NaBa4Ta3O12 (Im-3m)

The starting structure is a calculated one from the Alexandria database (agm004703896).

We optimised the atoms and lattice with plane-wave HSE06 in our DFT code, keeping the symmetry. For comparison we relaxed it with r2SCAN (our DFT code), the machine-learned potential MACE-MPA-0 and r2SCAN+rVV10 (our DFT code).

Computing times, on virtual CPUs of a shared AMD EPYC server
Method | k-points | One run
HSE06 (our DFT code) | 4×4×4 | 74 s on 4 CPUs
HSE06 (VASP) | 2×2×2 | not given
r2SCAN (our DFT code) | 4×4×4 | 55 s on 1 CPU
r2SCAN+rVV10 (our DFT code) | 4×4×4 | 42 s on 1 CPU
TM (VASP) | 4×4×4 | not given
B3PW91 (VASP) | 2×2×2 | not given
HSE06+BSE (VASP) | 4×4×4 | not given
MACE-MPA-0 | n/a | under 1 s on 1 CPU
One run is the wall time to compute the 20-atom cell from scratch, at fixed geometry with those k-points, plus any analysis of its bands, orbitals and charges, which differs between methods. Semilocal runs correct the energies, forces and stresses of HSE06 (VASP) for a coarse k-mesh, and a single run's time leaves them out. The time of a method with +BSE in its name includes its semilocal bands and screening, but not the run whose gap it borrows.

A machine-learned potential finds that this structure, once disturbed, distorts and gains at least 15 meV per atom.

Property | HSE06 | r2SCAN | MACE-MPA-0 | r2SCAN+rVV10
Band gap (eV) | 4.69 | 3.55 | n/a | 3.53
Formation energy (eV/atom) | −2.985 | −3.177 | −3.039 | −3.243
Volume per atom (Å³) | 14.17 | 14.21 | 14.73 | 14.05
Bulk modulus (GPa) | n/a | n/a | 121 | n/a
Harmonic-mean electron mass (m_e) | n/a | 0.834 | n/a | 0.807
Shear modulus (GPa) | n/a | n/a | 77 | n/a

In HSE06 the gap is direct; the valence edge is mainly O p; the conduction edge is mainly Ta d. Excitons were added by the Bethe-Salpeter equation (HSE06+BSE, in VASP), on PBEsol bands moved rigidly to the gap of HSE06. In tests, such excitons' binding energies lay up to 35% above those of published calculations. The ions are held still. In a polar crystal their screening weakens the real binding, at times severalfold if it is well under 1 eV. The equation's k-mesh and limited bands can put its refractive index 5% off, or 10% near the absorption edge. HSE06's gap is often 1 to 3 eV too narrow in a wide-gap crystal, and about 1 eV in a thin film, which puts the excitons too low by as much, and an index up to 15% too high. In HSE06+BSE, the lowest direct exciton's binding energy is 0.78 eV, the lowest bright exciton's energy is 4.16 eV and the mean refractive index at 589 nm is 2.20. The binding energy counts from the smallest direct gap, and that exciton is dark or weak.

At 0 K, PBEsol in our DFT code finds it unstable, with imaginary vibration at the zone centre (down to 145i cm⁻¹).

data_NaBa4Ta3O12
_symmetry_space_group_name_H-M 'Im-3m'
_symmetry_Int_Tables_number 229
_cell_length_a 8.276
_cell_length_b 8.276
_cell_length_c 8.276
_cell_angle_alpha 90
_cell_angle_beta 90
_cell_angle_gamma 90
loop_
_atom_site_label
_atom_site_fract_x
_atom_site_fract_y
_atom_site_fract_z
O1 0 0.25 0.5
O2 0 0 0.2719
Na1 0 0 0
Ba1 0.25 0.25 0.25
Ta1 0 0 0.5

Na has 6 O at 2.25 Å; Ta has 6 O at 1.89 to 2.07 Å.